Relaxed structures: Ag2ZnSnS4

In Ag2ZnSnS4, every Zn atom was replaced by Mg, Cd or Hg. Each began in the structure of Ag2ZnSnS4, and the atoms and the lattice relaxed within its symmetry.

Ag2ZnSnS4 (Ama2), relaxed in r2SCAN (VASP):
{"group": "Ama2", "cell": {"a": 8.108, "b": 8.217, "c": 11.027}, "sites": [["Ag", "4a", 0, 0, 0.0099], ["Ag", "4b", 0.25, 0.2657, 0.7492], ["S", "4b", 0.25, 0.0075, 0.8766], ["S", "4b", 0.25, 0.0245, 0.3778], ["S", "8c", 0.0103, 0.2664, 0.119], ["Sn", "4b", 0.25, 0.2774, 0.2501], ["Zn", "4a", 0, 0, 0.4983]]}

Ag2MgSnS4 (Ama2), relaxed in PBEsol (VASP):
{"group": "Ama2", "cell": {"a": 8.167, "b": 8.092, "c": 11.256}, "sites": [["Ag", "4a", 0, 0, 0.0007], ["Ag", "4b", 0.25, 0.2519, 0.7481], ["Mg", "4a", 0, 0, 0.4991], ["S", "4b", 0.25, 0.0022, 0.8782], ["S", "4b", 0.25, 0.0146, 0.373], ["S", "8c", 0.0081, 0.2537, 0.1254], ["Sn", "4b", 0.25, 0.269, 0.25]]}

Ag2CdSnS4 (Ama2), relaxed in PBEsol (VASP):
{"group": "Ama2", "cell": {"a": 8.186, "b": 8.17, "c": 11.396}, "sites": [["Ag", "4a", 0, 0, 0.9963], ["Ag", "4b", 0.25, 0.2437, 0.7486], ["Cd", "4a", 0, 0, 0.5038], ["S", "4b", 0.25, 0.0078, 0.369], ["S", "4b", 0.25, 0.4962, 0.3758], ["S", "8c", 0.0071, 0.2445, 0.128], ["Sn", "4b", 0.25, 0.2619, 0.2506]]}

Ag2HgSnS4 (Ama2), relaxed in PBEsol (VASP):
{"group": "Ama2", "cell": {"a": 8.182, "b": 8.201, "c": 11.432}, "sites": [["Ag", "4a", 0, 0, 0.9939], ["Ag", "4b", 0.25, 0.2446, 0.7493], ["Hg", "4a", 0, 0, 0.5083], ["S", "4b", 0.25, 0.0059, 0.3685], ["S", "4b", 0.25, 0.4952, 0.3732], ["S", "8c", 0.0063, 0.2405, 0.128], ["Sn", "4b", 0.25, 0.2589, 0.2507]]}

Ag2CdSnS4 (Ama2), held on the lattice of Ag2ZnSnS4, relaxed in r2SCAN (VASP):
{"group": "Ama2", "cell": {"a": 8.108, "b": 8.217, "c": 11.027}, "sites": [["Ag", "4a", 0, 0, 0.0014], ["Ag", "4b", 0.25, 0.2454, 0.7506], ["Cd", "4a", 0, 0, 0.5016], ["S", "4b", 0.25, 0.0125, 0.3656], ["S", "4b", 0.25, 0.4957, 0.3762], ["S", "8c", 0.0087, 0.2483, 0.127], ["Sn", "4b", 0.25, 0.2654, 0.2507]]}

Ag2CdSnS4 (Ama2), held on the lattice of Ag2ZnSnS4, relaxed in PBEsol (VASP):
{"group": "Ama2", "cell": {"a": 8.019, "b": 8.083, "c": 11.031}, "sites": [["Ag", "4a", 0, 0, 0.9998], ["Ag", "4b", 0.25, 0.2439, 0.7495], ["Cd", "4a", 0, 0, 0.502], ["S", "4b", 0.25, 0.0076, 0.3662], ["S", "4b", 0.25, 0.4991, 0.378], ["S", "8c", 0.0053, 0.246, 0.1268], ["Sn", "4b", 0.25, 0.2651, 0.2509]]}
